Relaxed structures: NdAlH6

Films of NdAlH6 with (11-20) faces were cut to different thicknesses. Each has the bulk's composition, and bare surfaces. The in-plane lattice was held at the bulk's, and all atoms relaxed.

NdAlH6 (R-3m), spin-polarized, relaxed in r2SCAN (VASP):
{"group": "R-3m", "cell": {"a": 6.366, "c": 6.118}, "sites": [["Al", "3b", 0, 0, 0.5], ["H", "18h", 0.0949, 0.5474, 0.3463], ["Nd", "3a", 0, 0, 0]]}

The (11-20) surface of NdAlH6 (R-3m), 6.3 Å film, spin-polarized, relaxed in PBEsol (our DFT code):
16
Lattice="4.143 0.0001 0 -1.1798 5.2961 0 0 0 18.41" pbc="T T F"
H 3.174 0.795 6.453
H -0.211 4.501 6.453
Al 2.071 0 7.476
H 1.44 1.631 7.608
H 1.523 3.665 7.608
Nd -0.59 2.648 7.772
H 3.156 0.618 8.737
H -0.193 4.678 8.737
H 0.397 2.03 9.673
H 2.566 3.266 9.673
Nd 0 0 10.638
H 2.113 1.017 10.802
H 0.85 4.279 10.802
Al 1.482 2.648 10.934
H 0.379 1.853 11.957
H 2.584 3.443 11.957

The (11-20) surface of NdAlH6 (R-3m), 6.3 Å film, spin-polarized, relaxed in r2SCAN (our DFT code):
16
Lattice="4.2091 -0.0156 0 -1.2187 5.3605 0 0 0 18.41" pbc="T T F"
H 3.2 0.794 6.434
H -0.21 4.551 6.434
Al 2.105 -0.008 7.44
H 1.427 1.594 7.563
H 1.563 3.751 7.563
Nd -0.609 2.68 7.764
H 3.174 0.603 8.709
H -0.184 4.742 8.709
H 0.426 2.062 9.701
H 2.565 3.283 9.701
Nd 0 0 10.646
H 2.172 1.071 10.847
H 0.818 4.274 10.847
Al 1.495 2.672 10.97
H 0.399 1.871 11.976
H 2.591 3.474 11.976

The (11-20) surface of NdAlH6 (R-3m), 15.7 Å film, spin-polarized, relaxed in PBEsol (our DFT code) (doubtful):
40
Lattice="4.143 0.0001 0 -1.1798 5.2961 0 0 0 27.8035" pbc="T T F"
H 3.177 0.778 6.47
H -0.214 4.518 6.47
Al 2.071 0 7.506
H 1.438 1.636 7.597
H 1.525 3.661 7.597
Nd -0.59 2.648 7.734
H 3.151 0.642 8.754
H -0.188 4.654 8.754
H 0.354 2.004 9.642
H 2.609 3.293 9.642
Nd 0 0 10.749
H 2.081 1.026 10.769
Al 1.482 2.648 10.785
H 0.882 4.27 10.769
H 0.349 1.989 11.906
H 2.614 3.308 11.906
H 3.195 0.657 12.761
H -0.232 4.639 12.761
Al 2.071 0 13.902
H 1.47 1.626 13.902
Nd -0.59 2.648 13.902
H 1.494 3.67 13.902
H 3.195 0.657 15.042
H -0.232 4.639 15.042
H 0.349 1.989 15.898
H 2.614 3.308 15.898
H 2.081 1.026 17.034
Al 1.482 2.648 17.019
H 0.882 4.27 17.034
Nd 0 0 17.055
H 0.354 2.004 18.161
H 2.609 3.293 18.161
H 3.151 0.642 19.049
H -0.188 4.654 19.049
Nd -0.59 2.648 20.069
H 1.438 1.636 20.207
H 1.525 3.661 20.207
Al 2.071 0 20.298
H 3.177 0.778 21.334
H -0.214 4.518 21.334
